Relaxed structures: AgCu

The amount of Cd in AgCu was varied, by putting it in place of one Ag atom (site 3 of 3) in cells of 30 and 10 atoms. In each cell the atoms and the lattice relaxed.

AgCu (R-3m), relaxed in HSE06:
{"group": "R-3m", "cell": {"a": 2.806, "c": 66.262}, "sites": [["Ag", "3b", 0, 0, 0.5], ["Ag", "6c", 0, 0, 0.092], ["Ag", "6c", 0, 0, 0.2039], ["Cu", "3a", 0, 0, 0], ["Cu", "6c", 0, 0, 0.3042], ["Cu", "6c", 0, 0, 0.3919]]}

Cd substituting for Ag (site 3 of 3) in AgCu (R-3m), 6.67% Cd, relaxed in r2SCAN:
30
Lattice="-4.1663 -2.3977 -0.01 -4.173 2.4093 -0.02 1.3122 -0.7576 -21.9066" pbc="T T T"
Cu -1.467 -0.755 -21.907
Cu 1.311 -0.757 -21.899
Cu -4.246 -0.75 -21.917
Cu -0.077 0.044 -19.992
Cu -5.639 0.051 -20.012
Cu -2.857 0.051 -20.002
Cu -2.854 -1.552 -18.098
Cu -1.465 0.846 -18.098
Cu -4.249 0.85 -18.108
Ag -4.24 -0.754 -15.919
Ag -1.46 -0.758 -15.909
Ag -2.853 1.647 -15.924
Ag -5.617 0.04 -13.466
Ag -2.837 0.037 -13.456
Ag -0.056 0.032 -13.447
Ag -2.819 -1.572 -10.997
Ag -4.214 0.83 -11.007
Ag -1.43 0.825 -10.998
Ag -4.191 -0.782 -8.503
Ag -1.412 -0.786 -8.493
Cd -2.805 1.619 -8.503
Ag -5.564 0.013 -6.01
Ag -2.787 0.005 -6
Ag -0.01 0.006 -5.988
Cu -2.778 -1.601 -3.814
Cu -4.169 0.809 -3.824
Cu -1.396 0.806 -3.814
Cu -4.169 -0.795 -1.919
Cu -1.389 -0.799 -1.909
Cu -2.782 1.606 -1.915

Cd substituting for Ag (site 3 of 3) in AgCu (R-3m), 6.67% Cd, relaxed in PBEsol:
30
Lattice="-4.1317 -2.3704 -0.0149 -4.1448 2.393 -0.0298 1.2642 -0.7299 -21.7151" pbc="T T T"
Cu -4.252 -0.714 -21.735
Cu -1.494 -0.724 -21.721
Cu 1.263 -0.729 -21.707
Cu -5.632 0.078 -19.833
Cu -2.871 0.075 -19.818
Cu -0.112 0.065 -19.803
Cu -2.863 -1.516 -17.91
Cu -4.25 0.867 -17.925
Cu -1.488 0.859 -17.91
Ag -4.235 -0.726 -15.753
Ag -2.861 1.652 -15.758
Ag -1.476 -0.733 -15.738
Ag -0.077 0.045 -13.314
Ag -5.597 0.06 -13.343
Ag -2.837 0.054 -13.328
Ag -2.814 -1.543 -10.905
Ag -4.203 0.838 -10.92
Ag -1.438 0.83 -10.906
Ag -4.175 -0.76 -8.455
Cd -2.802 1.618 -8.455
Ag -1.416 -0.767 -8.44
Ag -5.534 0.028 -6.004
Ag -2.778 0.015 -5.99
Ag -0.022 0.013 -5.973
Cu -2.763 -1.579 -3.82
Cu -4.146 0.812 -3.835
Cu -1.394 0.805 -3.82
Cu -4.141 -0.78 -1.926
Cu -1.381 -0.787 -1.911
Cu -2.767 1.598 -1.922

Cd substituting for Ag (site 3 of 3) in AgCu (R-3m), 6.67% Cd, relaxed in HSE06:
30
Lattice="-4.2187 -2.4396 0.0017 -4.2153 2.4337 0.0033 1.4182 -0.8188 -22.1188" pbc="T T T"
Cu -4.203 -0.822 -22.107
Cu -1.393 -0.822 -22.109
Cu 1.418 -0.819 -22.112
Cu -5.613 -0.013 -20.154
Cu -2.799 -0.006 -20.155
Cu 0.013 -0.007 -20.157
Cu -2.802 -1.63 -18.212
Cu -4.208 0.802 -18.21
Cu -1.393 0.804 -18.212
Ag -4.209 -0.82 -16.003
Ag -1.397 -0.818 -16.005
Ag -2.801 1.617 -16.008
Ag -5.616 -0.008 -13.54
Ag -2.804 -0.005 -13.541
Ag 0.008 -0.004 -13.544
Ag -2.806 -1.627 -11.087
Ag -4.213 0.804 -11.085
Ag -1.396 0.806 -11.087
Ag -4.212 -0.818 -8.592
Ag -1.401 -0.816 -8.593
Cd -2.804 1.619 -8.592
Ag -5.616 -0.005 -6.094
Ag -2.807 -0.008 -6.095
Ag 0.001 -0.001 -6.097
Cu -2.81 -1.631 -3.892
Cu -4.211 0.809 -3.89
Cu -1.405 0.811 -3.892
Cu -4.216 -0.816 -1.945
Cu -1.404 -0.814 -1.946
Cu -2.809 1.622 -1.941

Cd substituting for Ag (site 3 of 3) in AgCu (R-3m), 20% Cd, relaxed in r2SCAN:
10
Lattice="-2.7953 0 0 1.3976 -2.4208 0 1.3976 0.8069 21.9937" pbc="T T T"
Cu 0 0 0.032
Cu 0 -1.614 1.933
Cu -1.398 -0.807 3.824
Ag 0 0 5.991
Ag 0 -1.614 8.431
Ag -1.398 -0.807 10.873
Cd 0 0 13.47
Ag 0 -1.614 16.065
Cu 1.398 -0.807 18.231
Cu 0 0 20.123

Cd substituting for Ag (site 3 of 3) in AgCu (R-3m), 20% Cd, relaxed in PBEsol:
10
Lattice="-2.7725 0 0 1.3862 -2.401 0 1.3862 0.8003 21.7768" pbc="T T T"
Cu 0 0 0.029
Cu 0 -1.601 1.93
Cu -1.386 -0.8 3.823
Ag 0 0 5.971
Ag 0 -1.601 8.374
Ag -1.386 -0.8 10.779
Cd 0 0 13.319
Ag 0 -1.601 15.858
Cu 1.386 -0.8 18.009
Cu 0 0 19.903

Cd substituting for Ag (site 3 of 3) in AgCu (R-3m), 20% Cd, relaxed in HSE06:
10
Lattice="-2.8334 0 0 1.4167 -2.4538 0 1.4167 0.8179 22.144" pbc="T T T"
Cu 0 0 0.025
Cu 0 -1.636 1.94
Cu -1.417 -0.818 3.87
Ag 0 0 6.073
Ag 0 -1.636 8.531
Ag -1.417 -0.818 10.97
Cd 0 0 13.547
Ag 0 -1.636 16.124
Cu 1.417 -0.818 18.316
Cu 0 0 20.252
